Relaxed structures: VCoSn

In VCoSn, every V atom was replaced by Nb or Ta. Each began in the structure of VCoSn, and the atoms and the lattice relaxed within its symmetry.

VCoSn (F-43m), relaxed in r2SCAN (VASP):
{"group": "F-43m", "cell": {"a": 5.764}, "sites": [["Co", "4c", 0.25, 0.25, 0.25], ["Sn", "4b", 0, 0, 0.5], ["V", "4a", 0, 0, 0]]}

VCoSn (F-43m), relaxed in HSE06 (VASP):
{"group": "F-43m", "cell": {"a": 5.724}, "sites": [["Co", "4c", 0.25, 0.25, 0.25], ["Sn", "4b", 0, 0, 0.5], ["V", "4a", 0, 0, 0]]}

NbCoSn (F-43m), relaxed in r2SCAN (VASP):
{"group": "F-43m", "cell": {"a": 5.929}, "sites": [["Co", "4c", 0.25, 0.25, 0.25], ["Nb", "4a", 0, 0, 0], ["Sn", "4b", 0, 0, 0.5]]}

NbCoSn (F-43m), relaxed in HSE06 (VASP):
{"group": "F-43m", "cell": {"a": 5.891}, "sites": [["Co", "4c", 0.25, 0.25, 0.25], ["Nb", "4a", 0, 0, 0], ["Sn", "4b", 0, 0, 0.5]]}

TaCoSn (F-43m), relaxed in HSE06 (VASP):
{"group": "F-43m", "cell": {"a": 5.889}, "sites": [["Co", "4c", 0.25, 0.25, 0.25], ["Sn", "4b", 0, 0, 0.5], ["Ta", "4a", 0, 0, 0]]}

TaCoSn (F-43m), held on the lattice of VCoSn, spin-polarized, relaxed in r2SCAN (VASP):
{"group": "F-43m", "cell": {"a": 5.764}, "sites": [["Co", "4c", 0.25, 0.25, 0.25], ["Sn", "4b", 0, 0, 0.5], ["Ta", "4a", 0, 0, 0]]}

TaCoSn (F-43m), held on the lattice of VCoSn, spin-polarized, relaxed in PBEsol (VASP):
{"group": "F-43m", "cell": {"a": 5.731}, "sites": [["Co", "4c", 0.25, 0.25, 0.25], ["Sn", "4b", 0, 0, 0.5], ["Ta", "4a", 0, 0, 0]]}

TaCoSn (F-43m), held on the lattice of VCoSn, spin-polarized, relaxed in LDA (GPAW):
{"group": "F-43m", "cell": {"a": 5.675}, "sites": [["Co", "4c", 0.25, 0.25, 0.25], ["Sn", "4b", 0, 0, 0.5], ["Ta", "4a", 0, 0, 0]]}

TaCoSn (F-43m), held on the lattice of VCoSn, spin-polarized, relaxed in HSE06 (VASP):
{"group": "F-43m", "cell": {"a": 5.724}, "sites": [["Co", "4c", 0.25, 0.25, 0.25], ["Sn", "4b", 0, 0, 0.5], ["Ta", "4a", 0, 0, 0]]}
